Tetragonal KInF4 from first principles

This crystal was modelled from NaAuF4 (I4/mcm) by replacing Na by K, then replacing Au by In.

We optimised the atoms and lattice with plane-wave PBE in Quantum ESPRESSO, keeping the symmetry. We then ran the hybrid HSE06@PBE (GPAW) and PBEsol+D3(BJ) (GPAW) on the result.

Computing times, on virtual CPUs of a shared server
Method | k-points | One run
PBE (Quantum ESPRESSO) | 6×6×6 | not given
PBEsol+D3(BJ) (GPAW) | 6×6×6 | 4.9 min on 2 CPUs
HSE06@PBE (GPAW) | 3×3×3 | 2.9 min on 4 CPUs
One run is the wall time to compute the 12-atom cell from scratch, at fixed geometry with those k-points, plus any analysis of its bands, orbitals and charges, which differs between methods.

The cell's proportions changed by 26% as it relaxed. A machine-learned potential finds that this structure, once disturbed, distorts and gains at least 42 meV per atom.

The crystal is tetragonal (I4/mcm). Its primitive cell in extended XYZ format, in Å:
12
Lattice="-2.6861 2.6861 6.2739 2.6861 -2.6861 6.2739 2.6861 2.6861 -6.2739" pbc="T T T"
F -1.221 1.465 7.537
F -1.221 1.465 5.011
F 3.907 1.221 -1.263
F 1.465 1.221 5.011
F 3.907 1.221 1.263
F 1.465 1.221 7.537
F 1.221 1.465 1.263
F 1.221 1.465 -1.263
K 0 0 9.411
K 0 0 3.137
In 2.686 0 0
In 0 2.686 0

K has 8 F at 2.67 Å; In has 8 F at 2.14 to 2.43 Å.

The machine-learned potential SevenNet-0 relaxes the crystal into a higher symmetry, or very nearly so.

Property | Method and value
Band gap (eV) | PBE gives 3.40, HSE06@PBE gives 5.58, PBEsol+D3(BJ) gives 3.32
Formation energy (eV/atom) | PBE gives −2.601
Volume per atom (Å³) | PBE gives 15.09
Harmonic-mean electron mass (m_e) | PBEsol+D3(BJ) gives 0.561

In PBE the gap is nearly direct; the valence edge is mainly F p.